Relaxed structures from a DFT study of Sn on Ga's site in GaP (F-43m)

They can include metastable forms, forms that only their symmetry keeps from distorting, and reference structures, such as a clean host or a free molecule. Many lattices were held, and may come from another functional.

A supercell with the defect (31 Ga, 32 P and 1 Sn atoms, charge +1), relaxed in r2SCAN:
64
Lattice="0 10.9335 0 -10.9335 0 0 0 0 10.9335" pbc="T T T"
Ga -5.467 -0.001 0.001
Sn -0.001 0 0.001
Ga -2.768 2.767 0.022
Ga -5.467 5.466 0.001
Ga -0.001 5.466 0.001
Ga -8.167 8.166 0.022
P -9.493 1.44 1.439
P -4.106 1.368 1.367
P -6.824 4.109 1.372
P -1.367 4.107 1.367
P -9.565 6.827 1.367
P -4.108 6.826 1.371
P -1.439 9.495 1.439
P -6.826 9.566 1.367
Ga -5.467 2.737 2.738
Ga -8.196 5.467 2.738
Ga -2.738 5.465 2.738
Ga -5.468 8.195 2.738
Ga -2.768 0.021 2.768
Ga -0.022 2.767 2.768
Ga -10.912 8.166 2.768
Ga -8.167 10.911 2.768
P -6.824 1.373 4.108
P -1.367 1.368 4.106
P -9.561 4.109 4.108
P -4.1 4.102 4.1
P -6.832 6.833 4.1
P -1.371 6.826 4.108
P -9.565 9.566 4.106
P -4.108 9.562 4.108
Ga -5.467 -0.001 5.467
Ga -0.001 -0.001 5.467
Ga -8.196 2.737 5.468
Ga -2.738 2.737 5.467
Ga -5.467 5.466 5.467
Ga -0.001 5.466 5.467
Ga -8.196 8.195 5.467
Ga -2.738 8.195 5.468
P -9.565 1.368 6.826
P -4.108 1.373 6.824
P -6.832 4.102 6.832
P -1.372 4.109 6.824
P -9.561 6.826 6.824
P -4.1 6.833 6.832
P -6.824 9.562 6.824
P -1.367 9.566 6.826
Ga -8.167 0.021 8.167
Ga -5.468 2.737 8.196
Ga -10.912 2.767 8.166
Ga -8.196 5.465 8.196
Ga -2.738 5.467 8.196
Ga -5.467 8.195 8.196
Ga -0.022 8.166 8.167
Ga -2.768 10.911 8.166
P -1.439 1.441 9.493
P -9.494 9.495 9.494
P -6.826 1.368 9.565
P -9.565 4.107 9.565
P -4.108 4.109 9.561
P -6.824 6.826 9.561
P -1.367 6.827 9.565
P -4.106 9.566 9.565
Ga -8.167 2.767 10.912
Ga -2.768 8.166 10.912

A supercell with the defect (107 Ga, 108 P and 1 Sn atoms, charge +1), relaxed in r2SCAN:
216
Lattice="0 16.4002 0 -16.4002 0 0 0 0 16.4002" pbc="T T T"
Ga -10.921 0 0
Ga -5.479 0 0
Sn -0.002 -0.001 0.001
Ga -8.2 2.736 0
Ga -2.772 2.772 0.023
Ga -5.476 5.476 0.002
Ga 0 5.479 0
Ga -13.664 8.2 0
Ga -8.2 8.2 0
Ga -2.736 8.2 0
Ga -10.924 10.924 0.002
Ga 0 10.921 0
Ga -13.629 13.628 0.023
Ga -8.2 13.664 0
P -14.958 1.442 1.44
P -9.564 1.368 1.368
P -4.111 1.368 1.368
P -12.287 4.114 1.372
P -6.836 4.102 1.367
P -1.368 4.111 1.368
P -15.033 6.836 1.367
P -9.564 6.837 1.369
P -4.102 6.836 1.367
P -12.298 9.565 1.367
P -6.837 9.563 1.369
P -1.368 9.564 1.368
P -15.032 12.289 1.368
P -9.565 12.298 1.367
P -4.114 12.286 1.373
P -12.289 15.032 1.368
P -6.836 15.032 1.368
P -1.443 14.957 1.443
Ga -8.2 0 2.736
Ga -10.925 2.735 2.735
Ga -5.476 2.74 2.74
Ga -13.665 5.475 2.735
Ga -8.2 5.469 2.736
Ga -2.74 5.476 2.74
Ga -10.931 8.2 2.736
Ga -5.469 8.2 2.736
Ga 0 8.2 2.736
Ga -13.66 10.924 2.741
Ga -8.2 10.931 2.736
Ga -2.736 10.924 2.736
Ga -10.925 13.66 2.741
Ga -5.476 13.665 2.736
Ga -2.773 0.023 2.773
Ga -0.023 2.772 2.772
Ga -16.378 13.627 2.773
Ga -13.629 16.377 2.772
P -12.287 1.373 4.113
P -6.836 1.367 4.102
P -1.368 1.368 4.111
P -15.028 4.114 4.113
P -9.565 4.102 4.102
P -4.102 4.102 4.102
P -12.298 6.835 4.102
P -6.834 6.834 4.101
P -1.367 6.836 4.102
P -15.033 9.564 4.102
P -9.567 9.566 4.101
P -4.103 9.565 4.103
P -12.298 12.298 4.102
P -6.836 12.298 4.103
P -1.373 12.286 4.114
P -15.032 15.032 4.111
P -9.565 15.033 4.102
P -4.114 15.027 4.114
Ga -5.477 0.002 5.477
Ga 0 0 5.479
Ga -13.665 2.735 5.475
Ga -8.2 2.736 5.469
Ga -2.741 2.74 5.476
Ga -10.932 5.468 5.468
Ga -5.469 5.469 5.469
Ga -0.002 5.476 5.476
Ga -13.664 8.2 5.469
Ga -8.2 8.2 5.468
Ga -2.736 8.2 5.469
Ga -16.398 10.923 5.477
Ga -10.931 10.931 5.469
Ga -5.469 10.932 5.469
Ga -13.66 13.66 5.476
Ga -8.2 13.664 5.469
Ga -2.736 13.664 5.476
Ga -10.924 16.398 5.476
P -15.033 1.368 6.836
P -9.564 1.369 6.836
P -4.102 1.367 6.836
P -12.298 4.102 6.835
P -6.834 4.101 6.834
P -1.367 4.102 6.836
P -15.032 6.837 6.836
P -9.566 6.834 6.834
P -4.101 6.834 6.834
P -12.299 9.566 6.834
P -6.834 9.566 6.834
P -1.369 9.563 6.837
P -15.033 12.298 6.836
P -9.567 12.299 6.834
P -4.103 12.298 6.836
P -12.298 15.033 6.836
P -6.837 15.031 6.837
P -1.368 15.032 6.836
Ga -13.664 0 8.2
Ga -8.2 0 8.2
Ga -2.736 0 8.2
Ga -10.931 2.736 8.2
Ga -5.469 2.736 8.2
Ga 0 2.736 8.2
Ga -13.664 5.47 8.2
Ga -8.2 5.468 8.2
Ga -2.736 5.469 8.2
Ga -10.932 8.2 8.2
Ga -5.468 8.2 8.2
Ga 0 8.2 8.2
Ga -13.664 10.931 8.2
Ga -8.2 10.932 8.2
Ga -2.736 10.931 8.2
Ga -10.931 13.665 8.2
Ga -5.469 13.664 8.2
Ga 0 13.664 8.2
P -12.297 1.367 9.564
P -6.836 1.369 9.564
P -1.367 1.368 9.564
P -15.033 4.103 9.564
P -9.566 4.101 9.566
P -4.102 4.102 9.565
P -12.299 6.834 9.566
P -6.834 6.834 9.566
P -1.369 6.837 9.564
P -15.032 9.564 9.564
P -9.566 9.566 9.566
P -4.101 9.566 9.567
P -12.298 12.298 9.565
P -6.834 12.299 9.567
P -1.367 12.298 9.565
P -15.033 15.033 9.564
P -9.564 15.032 9.564
P -4.102 15.033 9.565
Ga -10.924 0.003 10.924
Ga 0 0 10.921
Ga -13.659 2.741 10.924
Ga -8.2 2.736 10.931
Ga -2.735 2.735 10.925
Ga -16.397 5.476 10.924
Ga -10.93 5.47 10.93
Ga -5.468 5.468 10.932
Ga -13.664 8.201 10.931
Ga -8.2 8.2 10.932
Ga -2.736 8.2 10.931
Ga -10.932 10.932 10.932
Ga -5.469 10.931 10.931
Ga -0.003 10.924 10.924
Ga -13.665 13.665 10.925
Ga -8.2 13.665 10.931
Ga -2.74 13.66 10.924
Ga -5.476 16.398 10.924
P -15.031 1.369 12.289
P -9.564 1.367 12.297
P -4.113 1.373 12.287
P -12.298 4.102 12.298
P -6.835 4.102 12.298
P -1.372 4.114 12.287
P -15.033 6.836 12.297
P -9.566 6.834 12.299
P -4.102 6.835 12.298
P -12.298 9.565 12.298
P -6.834 9.566 12.299
P -1.367 9.565 12.298
P -15.028 12.287 12.287
P -9.565 12.298 12.298
P -4.102 12.298 12.298
P -12.287 15.028 12.287
P -6.836 15.033 12.298
P -1.368 15.032 12.289
Ga -13.628 0.024 13.628
Ga -16.376 2.772 13.628
Ga -0.023 13.628 13.629
Ga -2.772 16.377 13.629
Ga -8.2 0 13.664
Ga -10.924 2.741 13.659
Ga -5.475 2.735 13.665
Ga -13.659 5.477 13.659
Ga -8.2 5.47 13.664
Ga -2.735 5.475 13.665
Ga -10.931 8.201 13.664
Ga -5.469 8.2 13.664
Ga 0 8.2 13.664
Ga -13.665 10.925 13.665
Ga -8.2 10.931 13.664
Ga -2.741 10.924 13.66
Ga -10.925 13.665 13.665
Ga -5.476 13.66 13.66
P -12.288 1.369 15.031
P -6.836 1.368 15.032
P -1.44 1.442 14.958
P -15.031 4.112 15.031
P -9.564 4.103 15.033
P -4.113 4.114 15.028
P -12.297 6.836 15.033
P -6.836 6.837 15.032
P -1.367 6.836 15.033
P -15.033 9.564 15.033
P -9.564 9.564 15.032
P -4.102 9.564 15.033
P -12.287 12.287 15.028
P -6.836 12.298 15.033
P -1.368 12.289 15.032
P -14.959 14.96 14.959
P -9.564 15.033 15.033
P -4.111 15.032 15.032
Ga -13.628 2.772 16.376
Ga -10.924 5.476 16.397
Ga -5.477 10.923 16.398
Ga -2.773 13.627 16.378

A supercell with the defect (31 Ga, 32 P and 1 Sn atoms, charge +1), relaxed in HSE06 with r2SCAN's correction to the forces for the k-mesh:
64
Lattice="0 10.9251 0 -10.9251 0 0 0 0 10.9251" pbc="T T T"
Ga -5.463 -0.001 0
Sn 0 0.001 -0.001
Ga -2.765 2.764 0.022
Ga -5.463 5.462 0.001
Ga 0 5.462 0
Ga -8.161 8.16 0.022
P -9.488 1.437 1.437
P -4.103 1.367 1.366
P -6.82 4.105 1.371
P -1.366 4.104 1.366
P -9.558 6.822 1.366
P -4.104 6.821 1.37
P -1.435 9.49 1.435
P -6.821 9.559 1.366
Ga -5.462 2.735 2.736
Ga -8.19 5.463 2.736
Ga -2.736 5.462 2.736
Ga -5.463 8.189 2.736
Ga -2.764 0.021 2.764
Ga -0.022 2.764 2.765
Ga -10.904 8.161 2.764
Ga -8.161 10.903 2.765
P -6.82 1.372 4.105
P -1.366 1.367 4.103
P -9.553 4.105 4.105
P -4.097 4.099 4.097
P -6.826 6.828 4.097
P -1.37 6.821 4.104
P -9.558 9.559 4.103
P -4.104 9.555 4.104
Ga -5.463 -0.001 5.463
Ga 0 -0.001 5.463
Ga -8.19 2.735 5.464
Ga -2.736 2.735 5.462
Ga -5.463 5.462 5.463
Ga -0.001 5.462 5.463
Ga -8.19 8.189 5.462
Ga -2.736 8.189 5.463
P -9.558 1.367 6.822
P -4.105 1.372 6.82
P -6.827 4.098 6.827
P -1.371 4.106 6.819
P -9.553 6.82 6.82
P -4.097 6.828 6.826
P -6.82 9.554 6.82
P -1.366 9.559 6.821
Ga -8.161 0.021 8.161
Ga -5.464 2.735 8.19
Ga -10.904 2.764 8.161
Ga -8.19 5.461 8.19
Ga -2.736 5.463 8.19
Ga -5.462 8.189 8.19
Ga -0.022 8.16 8.161
Ga -2.765 10.903 8.161
P -1.437 1.437 9.488
P -9.489 9.489 9.489
P -6.822 1.367 9.558
P -9.558 4.104 9.558
P -4.105 4.105 9.554
P -6.82 6.82 9.553
P -1.366 6.822 9.558
P -4.103 9.559 9.558
Ga -8.161 2.764 10.904
Ga -2.764 8.161 10.904

A supercell with the defect (31 Ga, 32 P and 1 Sn atoms, charge +1), relaxed in PBEsol with r2SCAN's correction to the forces for the k-mesh:
64
Lattice="0 10.9486 0 -10.9486 0 0 0 0 10.9486" pbc="T T T"
Ga -5.475 -0.001 0.001
Sn -0.002 -0.001 0.001
Ga -2.771 2.769 0.023
Ga -5.475 5.474 0.001
Ga -0.001 5.473 0.001
Ga -8.18 8.178 0.023
P -9.507 1.442 1.44
P -4.112 1.37 1.369
P -6.834 4.114 1.374
P -1.369 4.114 1.369
P -9.579 6.836 1.369
P -4.113 6.835 1.374
P -1.441 9.508 1.441
P -6.835 9.58 1.369
Ga -5.474 2.741 2.742
Ga -8.208 5.474 2.742
Ga -2.742 5.473 2.742
Ga -5.475 8.207 2.742
Ga -2.771 0.022 2.771
Ga -0.023 2.769 2.771
Ga -10.927 8.178 2.771
Ga -8.179 10.925 2.771
P -6.834 1.375 4.113
P -1.369 1.37 4.112
P -9.574 4.114 4.113
P -4.106 4.108 4.106
P -6.841 6.842 4.106
P -1.374 6.835 4.113
P -9.579 9.58 4.112
P -4.113 9.575 4.113
Ga -5.475 -0.001 5.475
Ga -0.001 -0.001 5.475
Ga -8.207 2.741 5.475
Ga -2.742 2.741 5.474
Ga -5.475 5.474 5.475
Ga -0.001 5.474 5.475
Ga -8.208 8.206 5.474
Ga -2.742 8.207 5.476
P -9.578 1.37 6.834
P -4.113 1.375 6.834
P -6.841 4.108 6.841
P -1.374 4.114 6.834
P -9.574 6.836 6.834
P -4.106 6.842 6.841
P -6.835 9.575 6.835
P -1.369 9.58 6.835
Ga -8.18 0.023 8.18
Ga -5.475 2.741 8.208
Ga -10.926 2.769 8.179
Ga -8.207 5.473 8.207
Ga -2.742 5.474 8.208
Ga -5.474 8.206 8.208
Ga -0.023 8.178 8.18
Ga -2.771 10.925 8.179
P -1.44 1.442 9.507
P -9.507 9.509 9.507
P -6.834 1.37 9.578
P -9.578 4.114 9.578
P -4.113 4.114 9.574
P -6.834 6.836 9.574
P -1.369 6.836 9.579
P -4.112 9.58 9.579
Ga -8.179 2.769 10.926
Ga -2.771 8.178 10.927
